Relaxed structures: Sr4GeTeI2

One point defect at a time was put into Sr4GeTeI2: Te-on-Sr antisite (next to 2 Ge, 3 I and 1 Te); Ge-on-I antisite (site 1 of 2). The perfect cell has 32 atoms. Its lattice was held, and the atoms relaxed.

Sr4GeTeI2 (P2/m), relaxed in r2SCAN+D3(BJ):
{"group": "P2/m", "cell": {"a": 8.245, "b": 4.713, "c": 8.284, "beta": 109.26}, "sites": [["Ge", "1a", 0, 0, 0], ["I", "1f", 0, 0.5, 0.5], ["I", "1g", 0.5, 0, 0.5], ["Sr", "2m", 0.2385, 0, 0.791], ["Sr", "2n", 0.2163, 0.5, 0.2052], ["Te", "1e", 0.5, 0.5, 0]]}

A neutral Te-on-Sr antisite (next to 2 Ge, 3 I and 1 Te) in Sr4GeTeI2 (P2/m), 32-atom cell, relaxed in r2SCAN:
32
Lattice="-5.5449 0 -7.9029 8.3019 9.4891 0.0028 8.3019 -9.4891 0.0028" pbc="T T T"
Te -1.334 -2.424 -7.818
Te 6.967 -2.32 -7.815
Ge 2.782 -0.07 -7.828
Te -1.293 2.372 -7.768
Ge 2.782 4.815 -7.828
Te 3.077 -7.117 -6.942
Sr 0.364 -4.922 -6.255
Sr 8.666 0.177 -6.252
Sr 4.006 2.372 -6.264
Sr 4.051 -2.396 -6.24
Sr 0.219 -0.038 -6.168
Sr 0.219 4.782 -6.168
Sr 4.051 7.141 -6.24
I 5.554 -4.575 -3.926
I 1.426 -2.443 -3.94
I 9.728 -2.302 -3.937
I 5.502 0.017 -3.898
I 1.458 2.372 -3.87
I 5.502 4.727 -3.898
I 5.554 9.32 -3.926
I 9.488 2.372 -3.681
Sr 6.92 -7.117 -1.88
Sr 7.031 -2.331 -1.662
Sr 7.031 7.076 -1.662
Sr 11.059 -4.811 -1.57
Sr 10.865 -0.022 -1.616
Sr 2.757 0.067 -1.573
Sr 10.865 4.766 -1.616
Sr 7.067 2.372 -1.483
Ge 8.287 -4.695 -0.258
Ge -0.015 -0.05 -0.261
Te 12.458 2.372 -0.019

A neutral Te-on-Sr antisite (next to 2 Ge, 3 I and 1 Te) in Sr4GeTeI2 (P2/m), 32-atom cell, relaxed in PBEsol:
32
Lattice="-5.465 0 -7.7579 8.1782 9.3474 0.0055 8.1782 -9.3474 0.0055" pbc="T T T"
Te -1.313 -2.387 -7.666
Te 6.865 -2.287 -7.66
Ge 2.738 -0.065 -7.686
Ge 2.738 4.739 -7.686
Te -1.298 2.337 -7.596
Te 3.047 -7.011 -6.817
Sr 0.339 -4.837 -6.111
Sr 3.992 -2.362 -6.108
Sr 8.517 0.163 -6.105
Sr 3.951 2.337 -6.131
Sr 3.992 7.036 -6.108
Sr 0.205 -0.036 -6.024
Sr 0.205 4.71 -6.024
I 5.46 -4.508 -3.852
I 1.407 -2.397 -3.862
I 9.585 -2.277 -3.857
I 5.46 9.182 -3.852
I 5.429 0.024 -3.841
I 1.44 2.337 -3.783
I 5.429 4.65 -3.841
I 9.369 2.337 -3.62
Sr 6.808 -7.011 -1.851
Sr 6.916 -2.286 -1.657
Sr 6.916 6.96 -1.657
Sr 10.9 -4.731 -1.553
Sr 10.726 -0.023 -1.603
Sr 2.722 0.058 -1.559
Sr 10.726 4.697 -1.603
Sr 6.942 2.337 -1.474
Ge 8.153 -4.606 -0.256
Ge -0.025 -0.068 -0.261
Te 12.278 2.337 -0.008

A neutral Te-on-Sr antisite (next to 2 Ge, 3 I and 1 Te) in Sr4GeTeI2 (P2/m), 32-atom cell, relaxed in r2SCAN+D3(BJ):
32
Lattice="-5.508 0 -7.8226 8.2446 9.4268 0.0042 8.2446 -9.4268 0.0042" pbc="T T T"
Te -1.325 -2.408 -7.734
Te 6.92 -2.305 -7.729
Ge 2.76 -0.069 -7.749
Te -1.295 2.357 -7.677
Ge 2.76 4.783 -7.749
Te 3.07 -7.07 -6.869
Sr 0.353 -4.884 -6.169
Sr 4.021 -2.381 -6.168
Sr 8.597 0.17 -6.165
Sr 3.979 2.357 -6.189
Sr 4.021 7.094 -6.168
Sr 0.211 -0.034 -6.087
Sr 0.211 4.748 -6.087
I 5.496 -4.566 -3.896
I 1.419 -2.416 -3.894
I 9.663 -2.297 -3.889
I 5.482 0.02 -3.871
I 5.482 4.693 -3.871
I 5.496 9.279 -3.896
I 1.45 2.357 -3.826
I 9.439 2.357 -3.639
Sr 6.864 -7.07 -1.868
Sr 6.979 -2.315 -1.657
Sr 6.979 7.028 -1.657
Sr 10.983 -4.775 -1.564
Sr 10.801 -0.02 -1.609
Sr 2.739 0.062 -1.568
Sr 10.801 4.734 -1.609
Sr 7.009 2.357 -1.477
Ge 8.225 -4.658 -0.255
Ge -0.02 -0.055 -0.259
Te 12.374 2.357 -0.008

A neutral Ge-on-I antisite (site 1 of 2) in Sr4GeTeI2 (P2/m), 32-atom cell, spin-polarized, relaxed in r2SCAN:
{"group": "C2/m", "cell": {"a": 16.604, "b": 18.978, "c": 9.654, "beta": 125.07}, "sites": [["Ge", "2c", 0, 0, 0.5], ["Ge", "8j", 0.2465, 0.125, 0.9895], ["I", "2d", 0, 0.5, 0.5], ["I", "4h", 0, 0.256, 0.5], ["I", "8j", 0.2399, 0.3729, 0.4979], ["Sr", "4i", 0.241, 0, 0.1991], ["Sr", "4i", 0.2425, 0, 0.7633], ["Sr", "8j", 0.0158, 0.1163, 0.7634], ["Sr", "8j", 0.0277, 0.3741, 0.7993], ["Sr", "8j", 0.2417, 0.2471, 0.2061], ["Te", "2a", 0, 0, 0], ["Te", "2b", 0, 0.5, 0], ["Te", "4g", 0, 0.2449, 0]]}

A neutral Ge-on-I antisite (site 1 of 2) in Sr4GeTeI2 (P2/m), 32-atom cell, spin-polarized, relaxed in PBEsol:
{"group": "C2/m", "cell": {"a": 16.356, "b": 18.695, "c": 9.49, "beta": 125.2}, "sites": [["Ge", "2c", 0, 0, 0.5], ["Ge", "8j", 0.2462, 0.1253, 0.9899], ["I", "2d", 0, 0.5, 0.5], ["I", "4h", 0, 0.2562, 0.5], ["I", "8j", 0.2395, 0.3728, 0.4968], ["Sr", "4i", 0.2412, 0, 0.7596], ["Sr", "4i", 0.2414, 0, 0.2022], ["Sr", "8j", 0.0132, 0.1163, 0.7583], ["Sr", "8j", 0.0259, 0.3738, 0.7964], ["Sr", "8j", 0.2424, 0.2473, 0.2092], ["Te", "2a", 0, 0, 0], ["Te", "2b", 0, 0.5, 0], ["Te", "4g", 0, 0.2442, 0]]}

A neutral Ge-on-I antisite (site 1 of 2) in Sr4GeTeI2 (P2/m), 32-atom cell, spin-polarized, relaxed in r2SCAN+D3(BJ):
{"group": "C2/m", "cell": {"a": 16.489, "b": 18.854, "c": 9.567, "beta": 125.18}, "sites": [["Ge", "2c", 0, 0, 0.5], ["Ge", "8j", 0.2464, 0.125, 0.9899], ["I", "2d", 0, 0.5, 0.5], ["I", "4h", 0, 0.2558, 0.5], ["I", "8j", 0.2401, 0.3728, 0.4975], ["Sr", "4i", 0.2414, 0, 0.2012], ["Sr", "4i", 0.2423, 0, 0.7623], ["Sr", "8j", 0.0146, 0.1166, 0.7616], ["Sr", "8j", 0.027, 0.3741, 0.7977], ["Sr", "8j", 0.2423, 0.2474, 0.2078], ["Te", "2a", 0, 0, 0], ["Te", "2b", 0, 0.5, 0], ["Te", "4g", 0, 0.2448, 0]]}
